Relaxed structures from a DFT study of P on O's site in HfO2 (P21/c)

They can include metastable forms and reference structures, such as a clean host or a free molecule. Learned potentials proposed many of the starting structures, and made any amorphous part.

A periodic cell (Hf24O47P, charge +1), relaxed in HSE06:
72
Lattice="5.9776 -5.1817 -5.2301 5.9776 5.1817 -5.2301 3.3847 0 10.4407" pbc="T T T"
O 8.511 0.909 -7.043
Hf 10.224 -0.199 -6.718
Hf 7.278 -2.771 -6.327
Hf 7.313 2.393 -6.338
O 8.982 -1.706 -6.045
O 10.721 1.345 -5.309
O 11.218 -1.345 -5.114
O 6.211 -1.238 -5.144
O 6.225 3.949 -5.144
O 7.974 -3.444 -4.373
O 7.978 1.811 -4.384
Hf 9.709 -2.403 -4.143
Hf 9.712 2.821 -4.112
Hf 11.926 0.111 -3.747
Hf 6.861 0.236 -3.731
O 8.587 -0.83 -3.471
O 5.397 -3.787 -2.747
O 10.378 1.304 -2.735
O 5.296 1.385 -2.733
O 5.727 -1.246 -2.562
O 10.881 -1.356 -2.525
O 5.848 3.901 -2.489
O 12.756 0.885 -1.933
O 7.548 0.786 -1.804
O 2.466 0.902 -1.814
Hf 9.309 -0.213 -1.56
Hf 14.448 -0.213 -1.603
Hf 4.167 -0.146 -1.539
Hf 6.256 -2.6 -1.124
Hf 6.475 2.373 -1.113
O 8.325 3.247 -0.956
O 8.155 -1.79 -0.903
O 3.019 -1.659 -0.77
P 7.381 -4.754 -0.575
O 10.028 1.219 -0.127
O 4.862 1.255 -0.12
O 10.484 -1.255 0.084
O 5.325 -1.221 0.098
O 7.244 -3.485 0.66
O 12.341 1.692 0.748
O 7.193 1.719 0.768
Hf 8.974 -2.33 1.035
Hf 8.925 2.776 1.032
Hf 0.838 0.179 1.446
Hf 6.031 0.233 1.483
Hf 11.159 0.223 1.513
O 7.743 -0.884 1.74
O 12.885 -0.846 1.825
O 7.687 4.203 1.821
O 2.603 -0.736 1.899
O 9.536 -3.824 2.433
O 4.45 1.302 2.493
O 9.575 1.336 2.46
O 5.02 -1.413 2.657
O 10.052 -1.32 2.686
O 10.047 3.861 2.685
O 6.763 0.873 3.375
Hf 3.611 -0.272 3.716
Hf 8.477 -0.204 3.657
Hf 5.609 -2.874 4.093
Hf 5.625 2.397 4.113
O 7.302 -1.716 4.375
O 7.296 3.506 4.431
O 9.101 -3.925 5.056
O 4.113 1.267 5.086
O 9.119 1.273 5.064
O 4.56 -1.269 5.318
O 6.356 1.739 6.019
Hf 8.025 -2.345 6.255
Hf 8.039 2.824 6.3
Hf 5.154 0.236 6.732
O 6.836 -0.866 7.016

A periodic cell (Hf24O47P, net moment 1 μB), relaxed in HSE06:
72
Lattice="5.9776 -5.1817 -5.2301 5.9776 5.1817 -5.2301 3.3847 0 10.4407" pbc="T T T"
O 8.477 0.866 -7.034
Hf 10.22 -0.195 -6.75
Hf 7.279 -2.777 -6.31
Hf 7.314 2.381 -6.326
O 9 -1.713 -6.043
O 10.696 1.332 -5.33
O 11.266 -1.286 -5.129
O 6.212 -1.249 -5.122
O 6.232 3.941 -5.126
O 8.007 -3.438 -4.369
O 7.98 1.785 -4.373
Hf 9.752 -2.375 -4.148
Hf 9.728 2.797 -4.111
Hf 12.036 0.219 -3.812
Hf 6.859 0.212 -3.71
O 8.587 -0.847 -3.454
O 5.308 -3.795 -2.755
O 10.392 1.288 -2.731
O 5.296 1.352 -2.733
O 10.9 -1.36 -2.535
O 5.731 -1.273 -2.53
O 5.8 3.828 -2.528
O 7.548 0.758 -1.772
O 12.724 0.785 -1.844
O 2.46 0.89 -1.803
Hf 9.336 -0.238 -1.558
Hf 14.464 -0.226 -1.575
Hf 4.167 -0.154 -1.537
Hf 6.487 2.366 -1.113
P 7.306 -4.825 -1.011
Hf 6.256 -2.61 -1.05
O 8.38 3.177 -0.958
O 8.145 -1.817 -0.881
O 3.035 -1.705 -0.807
O 10.026 1.197 -0.117
O 4.874 1.283 -0.129
O 10.458 -1.281 0.083
O 5.291 -1.177 0.104
O 12.309 1.702 0.773
O 7.161 1.787 0.81
O 7.007 -3.185 0.993
Hf 8.938 2.774 1.036
Hf 8.861 -2.376 1.062
Hf 0.888 0.197 1.497
Hf 6.036 0.246 1.498
Hf 11.129 0.192 1.51
O 7.806 -0.745 1.72
O 7.768 4.302 1.747
O 12.864 -0.856 1.79
O 2.657 -0.784 1.818
O 9.525 -3.84 2.462
O 4.448 1.304 2.498
O 9.568 1.341 2.477
O 5.041 -1.424 2.655
O 10.032 -1.341 2.702
O 10.062 3.846 2.696
O 6.727 0.841 3.421
Hf 3.62 -0.302 3.703
Hf 8.468 -0.201 3.67
Hf 5.617 -2.896 4.09
Hf 5.586 2.398 4.13
O 7.326 -1.765 4.347
O 7.321 3.439 4.388
O 9.115 -3.933 5.077
O 4.055 1.238 5.103
O 9.116 1.257 5.081
O 4.577 -1.283 5.322
O 6.325 1.744 6.034
Hf 8.016 -2.366 6.275
Hf 8.042 2.805 6.291
Hf 5.137 0.232 6.736
O 6.847 -0.848 7.001

A periodic cell (Hf24O47P, charge -1), relaxed in HSE06:
72
Lattice="5.9776 -5.1817 -5.2301 5.9776 5.1817 -5.2301 3.3847 0 10.4407" pbc="T T T"
O 8.497 0.86 -7.034
Hf 10.285 -0.185 -6.776
Hf 7.295 -2.78 -6.306
Hf 7.334 2.378 -6.327
O 9.012 -1.703 -6.049
O 10.707 1.343 -5.323
O 11.273 -1.28 -5.124
O 6.217 -1.247 -5.126
O 6.231 3.931 -5.143
O 8.012 -3.443 -4.386
O 7.992 1.782 -4.376
Hf 9.754 -2.366 -4.157
Hf 9.749 2.801 -4.114
Hf 12.058 0.247 -3.83
Hf 6.862 0.212 -3.709
O 8.583 -0.856 -3.437
O 5.246 -3.797 -2.788
O 5.292 1.303 -2.753
O 10.399 1.297 -2.731
O 5.724 3.722 -2.603
O 10.899 -1.352 -2.536
O 5.751 -1.293 -2.529
O 7.554 0.778 -1.778
O 12.715 0.773 -1.827
O 2.474 0.888 -1.806
Hf 9.349 -0.225 -1.552
Hf 14.468 -0.222 -1.568
Hf 4.19 -0.152 -1.542
P 7.245 -4.804 -1.157
Hf 6.506 2.402 -1.12
Hf 6.303 -2.61 -1.026
O 8.434 3.129 -0.95
O 8.146 -1.75 -0.831
O 3.051 -1.711 -0.82
O 10.038 1.191 -0.108
O 4.889 1.301 -0.14
O 10.471 -1.281 0.085
O 5.289 -1.155 0.118
O 12.297 1.726 0.769
O 7.158 1.813 0.823
Hf 8.949 2.773 1.041
O 6.984 -3.133 1.074
Hf 8.855 -2.371 1.075
Hf 0.895 0.181 1.528
Hf 11.145 0.193 1.514
Hf 6.031 0.26 1.505
O 7.815 -0.713 1.722
O 7.794 4.338 1.719
O 12.857 -0.856 1.761
O 2.672 -0.791 1.786
O 9.535 -3.842 2.468
O 4.445 1.314 2.497
O 9.578 1.343 2.484
O 5.023 -1.397 2.669
O 10.031 -1.343 2.701
O 10.069 3.846 2.696
O 6.728 0.845 3.428
Hf 3.543 -0.284 3.715
Hf 8.472 -0.199 3.667
Hf 5.613 -2.88 4.081
Hf 5.572 2.399 4.126
O 7.329 -1.763 4.331
O 7.321 3.428 4.361
O 9.111 -3.925 5.068
O 4.048 1.249 5.112
O 9.126 1.252 5.076
O 4.574 -1.267 5.323
O 6.314 1.738 6.026
Hf 8.021 -2.368 6.27
Hf 8.039 2.784 6.268
Hf 5.137 0.229 6.733
O 6.855 -0.846 6.996

A periodic cell (Hf24O47P, charge +5), relaxed in DD-RSH-CAM:
72
Lattice="5.9776 -5.1817 -5.2301 5.9776 5.1817 -5.2301 3.3847 0 10.4407" pbc="T T T"
O 8.463 0.869 -7.07
Hf 10.145 -0.22 -6.804
Hf 7.291 2.355 -6.312
O 8.998 -1.766 -6.017
O 10.724 1.276 -5.295
O 11.405 -1.183 -5.228
O 6.245 -1.282 -5.117
O 6.153 3.87 -5.136
Hf 9.934 -2.17 -4.275
O 7.923 1.804 -4.345
Hf 9.646 2.799 -4.099
O 8.004 -3.273 -3.771
Hf 6.869 0.172 -3.698
Hf 12.057 0.238 -3.722
O 8.726 -0.688 -3.56
O 5.302 1.31 -2.681
O 10.455 1.352 -2.698
O 5.445 -3.925 -2.62
O 10.997 -1.3 -2.582
O 5.722 -1.341 -2.497
O 5.79 3.82 -2.542
P 8.478 -3.437 -2.295
O 12.822 0.943 -1.919
O 7.588 0.715 -1.737
O 2.438 0.878 -1.718
Hf 9.423 -0.114 -1.642
Hf 4.141 -0.164 -1.515
Hf 14.448 -0.236 -1.544
O 8.244 -2.157 -1.449
Hf 6.453 2.31 -1.101
Hf 6.098 -2.722 -0.994
O 8.161 3.401 -0.807
O 3.015 -1.723 -0.748
O 10.05 1.23 -0.12
O 10.286 -1.321 0.024
O 4.844 1.286 -0.023
O 5.287 -1.253 0.114
O 7.208 -3.471 0.57
O 12.395 1.63 0.76
O 7.163 1.714 0.794
Hf 8.934 -2.505 1.109
Hf 8.888 2.745 1.123
Hf 0.778 -0.002 1.478
Hf 6.093 0.152 1.482
Hf 11.108 0.198 1.494
O 7.72 -0.931 1.661
O 12.805 -0.922 1.816
O 7.765 4.321 1.787
O 2.581 -0.788 1.908
O 9.55 -3.844 2.507
O 9.532 1.291 2.487
O 4.924 -1.323 2.734
O 9.976 -1.343 2.687
O 4.069 1.562 2.667
O 10.017 3.824 2.743
O 6.607 0.846 3.343
Hf 8.434 -0.182 3.684
Hf 3.478 -0.443 3.848
Hf 10.614 -2.725 4.052
Hf 5.658 -2.842 4.166
Hf 5.596 2.42 4.205
O 7.325 -1.7 4.448
O 7.254 3.477 4.443
O 9.279 -3.944 5.147
O 9.075 1.217 5.096
O 3.986 1.153 5.152
O 4.527 -1.357 5.391
O 6.267 1.707 6.039
Hf 8.054 -2.371 6.307
Hf 8.001 2.727 6.319
Hf 5.139 0.15 6.794
O 6.84 -0.892 7.068

A periodic cell (Hf24O47P, charge +4, net moment 1 μB), relaxed in DD-RSH-CAM:
72
Lattice="5.9776 -5.1817 -5.2301 5.9776 5.1817 -5.2301 3.3847 0 10.4407" pbc="T T T"
O 8.476 0.891 -7.086
Hf 10.14 -0.236 -6.79
Hf 7.254 -2.734 -6.334
O 8.995 -1.709 -5.945
O 10.69 1.253 -5.295
O 11.389 -1.238 -5.212
O 6.151 3.9 -5.173
O 6.192 -1.257 -5.107
O 7.981 1.685 -4.436
Hf 10.008 -2.441 -4.292
O 8 -3.366 -4.181
Hf 9.618 2.817 -4.097
Hf 11.985 0.218 -3.75
Hf 6.728 0.257 -3.739
O 8.376 -1.202 -3.292
O 5.271 1.342 -2.769
O 5.375 -3.915 -2.66
O 10.38 1.309 -2.745
P 8.032 -2.596 -2.555
O 10.839 -1.316 -2.606
O 5.783 3.858 -2.568
O 5.676 -1.307 -2.494
O 12.762 0.95 -1.957
O 7.652 0.876 -1.916
O 2.444 0.923 -1.779
Hf 14.416 -0.212 -1.604
Hf 4.112 -0.18 -1.543
Hf 9.398 -0.1 -1.521
Hf 6.519 2.393 -1.179
Hf 6.082 -2.726 -0.973
O 8.107 -1.735 -0.988
O 8.162 3.564 -0.83
O 2.97 -1.687 -0.741
O 4.92 1.277 -0.189
O 10.012 1.28 -0.137
O 10.38 -1.259 0.051
O 5.245 -1.244 0.141
O 7.208 -3.597 0.502
O 12.342 1.648 0.737
O 7.216 1.7 0.694
Hf 8.896 -2.441 1.017
Hf 8.895 2.82 1.065
Hf 0.742 0.082 1.409
Hf 6.088 0.208 1.475
Hf 11.103 0.2 1.499
O 7.703 -0.977 1.751
O 12.788 -0.926 1.828
O 7.675 4.271 1.799
O 2.514 -0.754 1.917
O 9.525 -3.841 2.431
O 4.536 1.284 2.419
O 9.546 1.319 2.451
O 4.905 -1.374 2.714
O 10.019 -1.346 2.695
O 10 3.85 2.687
O 6.785 0.88 3.335
Hf 3.532 -0.277 3.702
Hf 8.458 -0.22 3.656
Hf 5.625 -2.816 4.127
Hf 5.585 2.378 4.069
Hf 10.657 2.357 4.076
O 7.284 -1.695 4.446
O 7.22 3.518 4.406
O 3.983 1.26 5.016
O 9.159 -3.927 5.085
O 9.082 1.253 5.063
O 4.51 -1.258 5.316
O 6.271 1.697 5.951
Hf 7.948 2.783 6.25
Hf 7.991 -2.369 6.294
Hf 5.119 0.213 6.735
O 6.792 -0.889 7.055

A periodic cell (Hf24O47P, charge +3), relaxed in DD-RSH-CAM:
72
Lattice="5.9776 -5.1817 -5.2301 5.9776 5.1817 -5.2301 3.3847 0 10.4407" pbc="T T T"
O 8.497 0.903 -7.065
Hf 10.115 -0.183 -6.686
Hf 7.282 -2.771 -6.351
Hf 7.294 2.382 -6.316
O 8.979 -1.687 -6.015
O 10.747 1.314 -5.331
O 6.219 -1.254 -5.109
O 11.234 -1.343 -5.085
O 6.185 3.907 -5.097
O 8.054 -3.472 -4.44
O 8.009 1.747 -4.431
Hf 9.71 -2.342 -4.121
Hf 9.737 2.773 -4.138
Hf 11.99 0.219 -3.777
Hf 6.858 0.233 -3.702
O 8.562 -0.831 -3.425
O 5.591 -3.798 -2.684
O 10.402 1.33 -2.723
O 5.31 1.5 -2.733
O 10.868 -1.321 -2.526
O 5.729 -1.238 -2.49
O 6.135 4.139 -2.183
O 12.725 0.836 -1.876
O 2.472 0.908 -1.863
O 7.61 0.891 -1.802
Hf 14.429 -0.194 -1.599
Hf 4.125 -0.207 -1.546
Hf 9.345 -0.193 -1.548
P 7.098 4.997 -1.13
Hf 6.352 -2.635 -1.005
Hf 6.354 2.241 -1.043
O 8.188 -1.813 -0.905
O 3.001 -1.684 -0.784
O 8.053 3.717 -0.801
O 4.872 1.207 -0.121
O 10.005 1.277 -0.114
O 5.331 -1.254 0.088
O 10.479 -1.248 0.082
O 7.233 1.735 0.744
O 12.366 1.667 0.766
O 7.113 -3.316 0.85
Hf 8.905 -2.383 1.048
Hf 8.961 2.786 1.125
Hf 0.937 0.21 1.354
Hf 6.089 0.213 1.484
Hf 11.159 0.199 1.501
O 7.793 -0.816 1.742
O 7.739 4.314 1.744
O 2.675 -0.821 1.824
O 13.016 -0.867 1.851
O 9.54 -3.845 2.44
O 4.465 1.331 2.464
O 9.597 1.339 2.477
O 5.034 -1.372 2.669
O 10.057 -1.322 2.696
O 10.029 3.85 2.697
O 6.731 0.857 3.375
Hf 3.666 -0.206 3.59
Hf 8.466 -0.219 3.67
Hf 5.639 -2.863 4.124
Hf 5.555 2.418 4.075
O 7.281 3.453 4.343
O 7.325 -1.736 4.407
O 3.996 1.24 5.05
O 9.139 -3.93 5.056
O 9.106 1.246 5.076
O 4.48 -1.29 5.274
O 6.263 1.722 5.956
Hf 7.942 2.733 6.166
Hf 8.063 -2.357 6.292
Hf 5.119 0.207 6.716
O 6.835 -0.871 7.004

A periodic cell (Hf24O47P, charge +2, net moment 1 μB), relaxed in DD-RSH-CAM:
72
Lattice="5.9776 -5.1817 -5.2301 5.9776 5.1817 -5.2301 3.3847 0 10.4407" pbc="T T T"
O 8.446 0.869 -7.07
Hf 10.114 -0.264 -6.77
Hf 7.283 2.375 -6.361
Hf 7.261 -2.794 -6.324
O 8.981 -1.757 -6.027
O 10.675 1.256 -5.317
O 11.317 -1.24 -5.173
O 6.158 3.922 -5.171
O 6.2 -1.273 -5.109
O 8.021 -3.544 -4.442
O 7.933 1.822 -4.409
Hf 9.766 -2.39 -4.161
Hf 9.631 2.844 -4.107
Hf 11.959 0.193 -3.756
Hf 6.846 0.226 -3.732
O 8.627 -0.714 -3.537
O 5.281 1.355 -2.758
O 5.324 -3.894 -2.686
O 10.402 1.341 -2.748
O 5.684 -1.302 -2.502
O 10.904 -1.323 -2.548
O 5.77 3.878 -2.544
P 8.272 -2.961 -2.166
O 2.45 0.9 -1.856
O 12.739 0.916 -1.925
O 7.594 0.862 -1.826
Hf 14.403 -0.223 -1.598
Hf 9.367 -0.116 -1.626
Hf 4.148 -0.137 -1.55
Hf 6.431 2.405 -1.132
Hf 6.061 -2.74 -1.025
O 8.074 -1.825 -0.959
O 3.006 -1.686 -0.781
O 8.131 3.565 -0.822
O 4.884 1.291 -0.164
O 10.001 1.274 -0.169
O 10.335 -1.272 0.045
O 5.263 -1.233 0.127
O 7.15 -3.544 0.593
O 7.213 1.72 0.717
O 12.308 1.675 0.752
Hf 8.892 2.813 1.05
Hf 8.886 -2.442 1.079
Hf 0.756 0.145 1.409
Hf 6.075 0.234 1.455
Hf 11.086 0.191 1.474
O 7.713 -0.955 1.749
O 12.791 -0.912 1.797
O 7.688 4.285 1.786
O 2.52 -0.778 1.909
O 9.517 -3.859 2.447
O 4.608 1.255 2.426
O 9.549 1.318 2.433
O 4.903 -1.367 2.709
O 10.018 -1.355 2.69
O 9.999 3.846 2.683
O 6.817 0.884 3.345
Hf 3.494 -0.279 3.695
Hf 8.477 -0.219 3.662
Hf 5.607 -2.82 4.117
Hf 5.597 2.367 4.067
O 7.286 -1.7 4.424
O 7.244 3.491 4.404
O 9.083 -3.931 5.077
O 9.112 1.249 5.054
O 3.996 1.252 5.053
O 4.5 -1.266 5.31
O 6.291 1.699 5.955
Hf 7.995 -2.359 6.285
Hf 7.985 2.779 6.265
Hf 5.129 0.208 6.722
O 6.805 -0.882 7.028

A periodic cell (Hf24O47P, charge +1), relaxed in DD-RSH-CAM:
72
Lattice="5.9776 -5.1817 -5.2301 5.9776 5.1817 -5.2301 3.3847 0 10.4407" pbc="T T T"
O 8.519 0.92 -7.056
Hf 10.224 -0.197 -6.717
Hf 7.28 -2.768 -6.326
Hf 7.317 2.396 -6.34
O 8.975 -1.696 -6.032
O 10.729 1.352 -5.311
O 11.21 -1.343 -5.111
O 6.202 -1.241 -5.14
O 6.216 3.947 -5.14
O 7.984 -3.456 -4.387
O 7.986 1.798 -4.399
Hf 9.71 -2.405 -4.146
Hf 9.71 2.816 -4.115
Hf 11.925 0.106 -3.741
Hf 6.863 0.233 -3.73
O 8.579 -0.844 -3.457
O 5.405 -3.783 -2.754
O 10.386 1.302 -2.735
O 5.304 1.385 -2.74
O 5.718 -1.245 -2.554
O 10.871 -1.356 -2.522
O 5.84 3.904 -2.489
O 12.762 0.893 -1.944
O 7.554 0.796 -1.818
O 2.472 0.915 -1.829
Hf 9.306 -0.208 -1.561
Hf 14.445 -0.212 -1.604
Hf 4.162 -0.139 -1.542
Hf 6.261 -2.598 -1.123
Hf 6.476 2.373 -1.115
O 8.145 -1.77 -0.883
O 8.323 3.244 -0.944
O 3.014 -1.647 -0.759
P 7.387 -4.743 -0.572
O 10.039 1.22 -0.128
O 4.871 1.256 -0.125
O 10.473 -1.259 0.088
O 5.317 -1.223 0.097
O 7.248 -3.495 0.651
O 12.349 1.68 0.735
O 7.199 1.71 0.756
Hf 8.97 -2.332 1.037
Hf 8.921 2.773 1.032
Hf 0.84 0.177 1.443
Hf 6.035 0.233 1.48
Hf 11.163 0.22 1.513
O 7.736 -0.893 1.754
O 12.879 -0.857 1.839
O 7.681 4.196 1.831
O 2.599 -0.745 1.909
O 9.546 -3.826 2.428
O 4.46 1.296 2.49
O 9.585 1.334 2.457
O 5.006 -1.41 2.661
O 10.042 -1.318 2.69
O 10.038 3.864 2.687
O 6.769 0.882 3.362
Hf 3.605 -0.271 3.72
Hf 8.473 -0.202 3.658
Hf 5.613 -2.875 4.093
Hf 5.628 2.399 4.113
O 7.294 -1.707 4.387
O 7.289 3.516 4.442
O 9.112 -3.923 5.052
O 4.124 1.268 5.083
O 9.131 1.274 5.059
O 4.55 -1.27 5.317
O 6.364 1.728 6.005
Hf 8.021 -2.345 6.253
Hf 8.036 2.821 6.298
Hf 5.157 0.234 6.73
O 6.828 -0.875 7.029

A periodic cell (Hf24O47P, net moment 1 μB), relaxed in DD-RSH-CAM:
72
Lattice="5.9776 -5.1817 -5.2301 5.9776 5.1817 -5.2301 3.3847 0 10.4407" pbc="T T T"
O 8.485 0.876 -7.047
Hf 10.219 -0.192 -6.75
Hf 7.282 -2.773 -6.31
Hf 7.318 2.383 -6.328
O 8.994 -1.702 -6.03
O 10.702 1.34 -5.333
O 6.203 -1.252 -5.118
O 11.258 -1.284 -5.126
O 6.223 3.937 -5.126
O 8.016 -3.452 -4.384
O 7.987 1.774 -4.388
Hf 9.752 -2.376 -4.149
Hf 9.725 2.792 -4.115
Hf 12.035 0.218 -3.809
Hf 6.861 0.21 -3.71
O 8.58 -0.859 -3.441
O 5.32 -3.794 -2.762
O 10.4 1.288 -2.733
O 5.304 1.35 -2.739
O 10.887 -1.363 -2.529
O 5.721 -1.271 -2.524
O 5.792 3.83 -2.527
O 12.73 0.793 -1.855
O 7.555 0.769 -1.787
O 2.467 0.902 -1.817
Hf 9.334 -0.234 -1.559
Hf 14.46 -0.224 -1.577
Hf 4.164 -0.148 -1.538
Hf 6.488 2.367 -1.115
P 7.314 -4.821 -1.009
Hf 6.257 -2.604 -1.044
O 8.137 -1.798 -0.863
O 8.378 3.177 -0.947
O 3.029 -1.694 -0.797
O 10.037 1.197 -0.119
O 4.882 1.285 -0.133
O 10.45 -1.283 0.086
O 5.281 -1.178 0.106
O 12.318 1.692 0.761
O 7.167 1.775 0.797
O 7.011 -3.191 0.985
Hf 8.934 2.77 1.036
Hf 8.858 -2.375 1.064
Hf 0.89 0.191 1.489
Hf 6.04 0.245 1.496
Hf 11.131 0.19 1.511
O 7.798 -0.754 1.735
O 12.857 -0.867 1.804
O 2.653 -0.796 1.829
O 7.76 4.292 1.758
O 9.534 -3.842 2.457
O 4.458 1.297 2.495
O 9.577 1.338 2.474
O 5.027 -1.42 2.661
O 10.024 -1.338 2.707
O 10.053 3.849 2.698
O 6.732 0.85 3.409
Hf 3.614 -0.3 3.707
Hf 8.465 -0.2 3.671
Hf 5.622 -2.897 4.091
Hf 5.59 2.401 4.131
O 7.319 -1.755 4.359
O 7.314 3.45 4.402
O 9.126 -3.931 5.071
O 4.069 1.239 5.1
O 9.126 1.259 5.077
O 4.567 -1.283 5.323
O 6.332 1.734 6.021
Hf 8.013 -2.367 6.275
Hf 8.039 2.804 6.29
Hf 5.141 0.23 6.736
O 6.84 -0.857 7.014

A periodic cell (Hf24O47P, charge -1), relaxed in DD-RSH-CAM:
72
Lattice="5.9776 -5.1817 -5.2301 5.9776 5.1817 -5.2301 3.3847 0 10.4407" pbc="T T T"
O 8.502 0.87 -7.047
Hf 10.281 -0.182 -6.775
Hf 7.297 -2.776 -6.308
Hf 7.336 2.381 -6.329
O 9.006 -1.696 -6.036
O 10.715 1.348 -5.326
O 6.208 -1.25 -5.122
O 11.263 -1.28 -5.121
O 6.22 3.927 -5.141
O 8.02 -3.454 -4.4
O 7.999 1.77 -4.391
Hf 9.752 -2.368 -4.157
Hf 9.747 2.796 -4.116
Hf 12.06 0.244 -3.829
Hf 6.864 0.208 -3.709
O 8.578 -0.866 -3.425
O 5.255 -3.798 -2.793
O 5.3 1.299 -2.757
O 10.408 1.296 -2.733
O 5.711 3.723 -2.601
O 10.887 -1.353 -2.53
O 5.742 -1.29 -2.524
O 7.561 0.789 -1.793
O 12.721 0.783 -1.839
O 2.48 0.897 -1.819
Hf 9.347 -0.22 -1.552
Hf 14.464 -0.22 -1.568
Hf 4.187 -0.149 -1.542
P 7.255 -4.784 -1.174
Hf 6.507 2.403 -1.121
Hf 6.305 -2.602 -1.024
O 8.427 3.137 -0.935
O 3.045 -1.702 -0.809
O 8.14 -1.735 -0.815
O 10.048 1.194 -0.112
O 4.897 1.302 -0.144
O 10.462 -1.283 0.088
O 5.28 -1.158 0.121
O 12.303 1.717 0.758
O 7.163 1.801 0.81
Hf 8.945 2.769 1.041
O 6.994 -3.144 1.063
Hf 8.854 -2.372 1.077
Hf 0.898 0.173 1.522
Hf 11.148 0.191 1.513
Hf 6.034 0.256 1.504
O 7.808 -0.725 1.739
O 7.787 4.328 1.732
O 12.85 -0.864 1.773
O 2.668 -0.802 1.797
O 9.544 -3.845 2.464
O 4.456 1.31 2.494
O 9.587 1.34 2.481
O 5.012 -1.398 2.672
O 10.023 -1.34 2.706
O 10.059 3.848 2.699
O 6.735 0.855 3.416
Hf 3.543 -0.283 3.717
Hf 8.469 -0.196 3.668
Hf 5.616 -2.877 4.082
Hf 5.575 2.402 4.127
O 7.322 -1.753 4.346
O 7.314 3.438 4.376
O 9.12 -3.923 5.062
O 4.061 1.251 5.109
O 9.135 1.255 5.073
O 4.564 -1.269 5.326
O 6.321 1.728 6.014
Hf 8.018 -2.372 6.271
Hf 8.036 2.781 6.27
Hf 5.139 0.226 6.732
O 6.849 -0.855 7.008

A periodic cell (Hf24O47P, charge +4, atomic moments summing to 0.7 μB), relaxed in r2SCAN:
72
Lattice="5.9776 -5.1817 -5.2301 5.9776 5.1817 -5.2301 3.3847 0 10.4407" pbc="T T T"
O 8.543 0.915 -7.024
Hf 10.189 -0.213 -6.702
Hf 7.309 -2.815 -6.286
Hf 7.331 2.374 -6.258
O 8.997 -1.724 -5.984
O 10.895 1.276 -5.261
O 6.239 -1.268 -5.083
O 11.24 -1.308 -5.054
O 6.259 3.933 -5.065
O 8.061 -3.556 -4.369
O 8.085 1.693 -4.415
Hf 9.684 -2.381 -4.104
Hf 9.763 2.812 -4.114
Hf 6.874 0.233 -3.692
Hf 11.748 0.153 -3.575
O 8.562 -0.878 -3.344
O 5.378 -3.848 -2.687
O 5.273 1.337 -2.716
O 10.356 1.357 -2.656
O 5.769 -1.306 -2.496
O 10.861 -1.316 -2.442
O 5.822 3.852 -2.419
O 12.751 0.871 -1.899
O 2.505 0.888 -1.832
O 7.61 0.972 -1.789
O 7.651 -4.321 -1.651
Hf 4.173 -0.227 -1.528
Hf 9.257 -0.201 -1.456
Hf 14.501 -0.15 -1.528
Hf 6.369 -2.689 -1.111
Hf 6.264 2.315 -1.098
O 3.02 -1.655 -0.694
O 8.127 -1.721 -0.739
O 4.879 1.218 -0.115
O 9.979 1.264 -0.067
O 5.401 -1.278 0.118
O 10.511 -1.248 0.136
O 7.386 -3.773 0.671
O 7.276 1.837 0.697
O 12.339 1.679 0.771
Hf 9.044 -2.334 1.101
Hf 9.053 2.677 1.187
Hf 6.156 0.231 1.468
Hf 0.893 0.155 1.579
Hf 11.203 0.194 1.556
O 7.777 4.395 1.574
O 7.795 -0.901 1.79
O 12.891 -0.884 1.843
O 2.593 -0.996 2.082
O 9.572 -3.847 2.478
O 4.541 1.345 2.459
O 9.609 1.308 2.543
O 5.089 -1.343 2.671
O 10.086 -1.341 2.747
O 10.016 3.844 2.727
O 6.817 0.89 3.359
Hf 3.709 -0.139 3.58
Hf 8.505 -0.238 3.731
Hf 5.681 2.408 4.14
Hf 5.635 -2.833 4.16
O 7.309 -1.714 4.437
O 7.359 3.498 4.369
O 9.125 -3.94 5.116
P 1.756 -0.021 5.143
O 4.112 1.284 5.096
O 9.146 1.255 5.123
O 4.438 -1.323 5.265
O 6.379 1.716 6.002
Hf 8.059 -2.385 6.311
Hf 8.066 2.808 6.306
Hf 5.187 0.223 6.747
O 6.824 -0.93 7.056

A periodic cell (Hf24O47P, charge +2, atomic moments summing to 0.7 μB), relaxed in r2SCAN:
72
Lattice="5.9776 -5.1817 -5.2301 5.9776 5.1817 -5.2301 3.3847 0 10.4407" pbc="T T T"
O 8.52 0.889 -7.019
Hf 10.177 -0.225 -6.701
Hf 7.293 -2.814 -6.294
Hf 7.343 2.364 -6.26
O 8.964 -1.721 -5.998
O 10.841 1.262 -5.313
O 6.235 -1.269 -5.066
O 11.168 -1.333 -5.056
O 6.267 3.92 -5.081
O 8.05 -3.534 -4.37
O 8.076 1.707 -4.401
Hf 9.697 -2.355 -4.087
Hf 9.794 2.789 -4.105
Hf 6.875 0.229 -3.678
Hf 11.98 0.201 -3.697
O 8.564 -0.859 -3.364
O 5.42 -3.857 -2.682
O 5.279 1.329 -2.709
O 10.419 1.353 -2.689
O 5.784 -1.317 -2.463
O 10.894 -1.302 -2.462
O 5.808 3.842 -2.454
O 12.763 0.824 -1.817
O 2.501 0.877 -1.81
O 7.637 0.972 -1.795
O 7.698 -4.403 -1.681
Hf 4.191 -0.235 -1.518
Hf 9.34 -0.188 -1.5
Hf 14.492 -0.207 -1.536
Hf 6.303 2.316 -1.091
Hf 6.406 -2.715 -1.014
O 8.185 -1.741 -0.821
O 3.044 -1.693 -0.726
P 7.522 4.792 -0.449
O 4.882 1.224 -0.111
O 9.991 1.285 -0.09
O 5.386 -1.249 0.117
O 10.505 -1.231 0.125
O 7.269 1.815 0.706
O 12.332 1.695 0.799
O 7.144 -3.302 0.919
Hf 8.932 -2.361 1.099
Hf 9.045 2.738 1.179
Hf 0.906 0.155 1.53
Hf 11.169 0.191 1.544
Hf 6.138 0.256 1.479
O 12.873 -0.877 1.836
O 7.841 -0.765 1.765
O 7.752 4.23 1.805
O 2.648 -0.951 1.99
O 9.559 -3.864 2.479
O 9.601 1.334 2.537
O 4.522 1.362 2.473
O 5.105 -1.34 2.688
O 10.086 3.836 2.731
O 10.058 -1.345 2.753
O 6.783 0.893 3.398
Hf 3.726 -0.151 3.622
Hf 8.494 -0.22 3.727
Hf 5.655 -2.856 4.137
Hf 5.643 2.447 4.15
O 7.337 -1.736 4.42
O 7.353 3.474 4.438
O 9.124 -3.949 5.121
O 4.098 1.289 5.104
O 9.145 1.252 5.128
O 4.483 -1.297 5.286
O 6.365 1.725 6.032
Hf 8.072 -2.393 6.334
Hf 8.055 2.804 6.318
Hf 5.181 0.233 6.755
O 6.856 -0.903 7.04
